Relaxed structures: LuTaN2O

One point defect at a time was put into LuTaN2O: N vacancy (site 1 of 3); N vacancy (site 2 of 3). The perfect cell has 40 atoms. Its lattice was held, and the atoms relaxed.

LuTaN2O (Pmc21), relaxed in r2SCAN:
{"group": "Pmc2_1", "cell": {"a": 7.781, "b": 5.415, "c": 5.674}, "sites": [["Lu", "2a", 0, 0.2471, 0.9996], ["Lu", "2b", 0.5, 0.2496, 0.121], ["N", "2a", 0, 0.365, 0.6125], ["N", "2b", 0.5, 0.1541, 0.5287], ["N", "4c", 0.1962, 0.0635, 0.2532], ["O", "4c", 0.3065, 0.434, 0.8838], ["Ta", "4c", 0.2437, 0.2356, 0.5511]]}

LuTaN2O (Pmc21), relaxed in PBEsol:
{"group": "Pmc2_1", "cell": {"a": 7.753, "b": 5.389, "c": 5.655}, "sites": [["Lu", "2a", 0, 0.2436, 0.9982], ["Lu", "2b", 0.5, 0.2456, 0.1214], ["N", "2a", 0, 0.3681, 0.6133], ["N", "2b", 0.5, 0.1555, 0.5282], ["N", "4c", 0.1957, 0.0631, 0.2527], ["O", "4c", 0.3066, 0.4314, 0.8845], ["Ta", "4c", 0.2433, 0.2384, 0.5512]]}

A neutral N vacancy (site 1 of 3) in LuTaN2O (Pmc21), 40-atom cell, relaxed in r2SCAN:
39
Lattice="0 5.4146 5.6741 0 -5.4146 5.6741 7.7809 -5.4146 0" pbc="T T T"
Ta 1.894 -1.277 0.295
N 6.265 -5.063 1.45
O 2.409 -2.342 2.173
O 5.511 -2.313 2.262
Lu 0 -1.281 2.819
N 3.895 -4.58 2.981
Ta 5.794 -4.157 3.114
Ta 1.861 -4.116 3.128
Ta 1.987 1.257 3.114
Lu 3.915 -1.354 3.535
N 6.275 -5.734 4.281
N 1.506 -0.32 4.281
N 6.258 -0.324 4.288
O 5.377 -8.491 5.011
O 2.404 -3.076 5.011
O 5.458 -3.085 4.994
O 2.323 2.33 4.994
Lu 0 1.334 5.642
Lu 0 -4.105 5.672
N 3.898 -6.278 5.835
N 3.883 -0.864 5.835
Ta 5.907 -6.694 5.956
Ta 1.874 -1.279 5.956
Ta 5.887 -1.277 5.969
Lu 3.934 -4.103 6.323
N 0 -2.017 6.331
Lu 3.846 1.312 6.323
N 0 3.436 6.291
N 1.516 -5.063 7.124
N 6.267 -5.074 7.115
N 1.514 0.341 7.115
O 5.372 -2.342 7.847
O 2.27 -2.313 7.937
Lu 0 -1.353 8.5
N 3.886 -4.58 8.655
Ta 5.919 -4.116 8.802
N 0 2.011 9.136
Lu 3.866 -1.354 9.209
N 1.523 -0.324 9.962

A neutral N vacancy (site 1 of 3) in LuTaN2O (Pmc21), 40-atom cell, relaxed in PBEsol:
39
Lattice="0 5.3894 5.6547 0 -5.3894 5.6547 7.7534 -5.3894 0" pbc="T T T"
Ta 1.885 -1.286 0.295
N 6.243 -5.04 1.44
O 2.401 -2.316 2.17
O 5.504 -2.281 2.269
Lu 0 -1.255 2.806
N 3.882 -4.548 2.962
Ta 1.856 -4.079 3.119
Ta 5.779 -4.12 3.1
Ta 1.974 1.27 3.1
Lu 3.902 -1.32 3.523
N 6.248 -5.708 4.261
N 1.505 -0.318 4.261
N 6.234 -0.319 4.271
O 5.359 -8.47 5
O 2.395 -3.081 5
O 5.453 -3.088 4.981
O 2.301 2.301 4.981
Lu 0 -4.108 5.644
Lu 0 1.315 5.62
N 3.885 -6.267 5.816
N 3.868 -0.877 5.816
Ta 5.893 -6.678 5.932
Ta 1.86 -1.289 5.932
Ta 5.869 -1.286 5.95
Lu 3.925 -4.109 6.299
N 0 -2.033 6.319
Lu 3.828 1.281 6.299
N 0 3.406 6.281
N 6.252 -5.055 7.09
N 1.51 -5.04 7.095
N 1.502 0.334 7.09
O 5.352 -2.316 7.825
O 2.249 -2.281 7.924
Lu 0 -1.308 8.455
N 3.872 -4.548 8.616
Ta 5.898 -4.079 8.774
N 0 2.018 9.109
Lu 3.852 -1.32 9.178
N 1.519 -0.319 9.925

A neutral N vacancy (site 2 of 3) in LuTaN2O (Pmc21), 40-atom cell, relaxed in r2SCAN:
39
Lattice="0 5.4146 5.6741 0 -5.4146 5.6741 7.7809 -5.4146 0" pbc="T T T"
Ta 1.923 -1.281 0.31
N 6.254 -5.084 1.433
O 2.358 -2.328 2.197
O 5.423 -2.328 2.197
Lu 0.056 -1.3 2.823
N 3.89 -4.578 2.975
Ta 1.931 -4.162 3.132
Ta 5.85 -4.162 3.132
Ta 1.824 1.359 3.148
Lu 3.89 -1.293 3.47
N 0.016 1.989 3.475
N 6.255 -5.779 4.274
N 1.577 -0.322 4.265
N 6.204 -0.322 4.265
O 2.332 -3.116 5.027
O 5.449 -3.116 5.027
O 2.439 2.353 4.978
Lu 0.049 -4.083 5.69
Lu 7.732 -4.083 5.69
N 3.89 -0.899 5.783
N 3.89 -6.215 5.856
Ta 1.887 -1.28 5.936
Ta 5.894 -1.28 5.936
Ta 5.858 -6.696 5.984
N 7.775 -7.395 6.314
Lu 3.89 1.266 6.325
N 0.006 3.434 6.314
Lu 3.89 -3.982 6.394
N 1.527 0.331 7.107
N 1.58 -5.071 7.161
N 6.201 -5.071 7.161
O 2.486 -2.42 7.827
O 5.295 -2.42 7.827
Lu 7.725 -6.715 8.497
Ta 5.957 -4.055 8.822
N 7.765 -3.426 9.149
Lu 3.89 -1.351 9.246
N 1.526 -0.364 9.948
O 5.342 -3.061 10.652

A neutral N vacancy (site 2 of 3) in LuTaN2O (Pmc21), 40-atom cell, relaxed in PBEsol:
39
Lattice="0 5.3894 5.6547 0 -5.3894 5.6547 7.7534 -5.3894 0" pbc="T T T"
Ta 1.914 -1.288 0.312
N 6.232 -5.066 1.425
O 2.342 -2.3 2.201
O 5.411 -2.3 2.201
Lu 0.055 -1.274 2.807
N 3.877 -4.542 2.96
Ta 1.918 -4.129 3.12
Ta 5.835 -4.129 3.12
Ta 1.818 1.372 3.138
Lu 3.877 -1.248 3.44
N 0.014 1.996 3.467
N 1.568 -0.314 4.249
N 6.185 -0.314 4.249
N 6.233 -5.753 4.257
O 2.305 -3.129 5.025
O 5.448 -3.129 5.025
O 2.436 2.332 4.966
Lu 0.051 -4.083 5.663
Lu 7.702 -4.083 5.663
N 3.877 -0.917 5.739
N 3.877 -6.185 5.841
Ta 1.876 -1.293 5.911
Ta 5.878 -1.293 5.911
Ta 5.839 -6.678 5.967
N 7.744 -7.376 6.296
Lu 3.877 1.225 6.3
N 0.009 3.403 6.296
Lu 3.877 -3.972 6.371
N 1.574 -5.05 7.139
N 6.18 -5.05 7.139
N 1.521 0.323 7.08
O 2.485 -2.395 7.799
O 5.268 -2.395 7.799
Lu 7.698 -6.664 8.461
Ta 5.935 -4.017 8.793
N 7.739 -3.394 9.121
Lu 3.877 -1.317 9.222
N 1.52 -0.364 9.912
O 5.318 -3.057 10.62
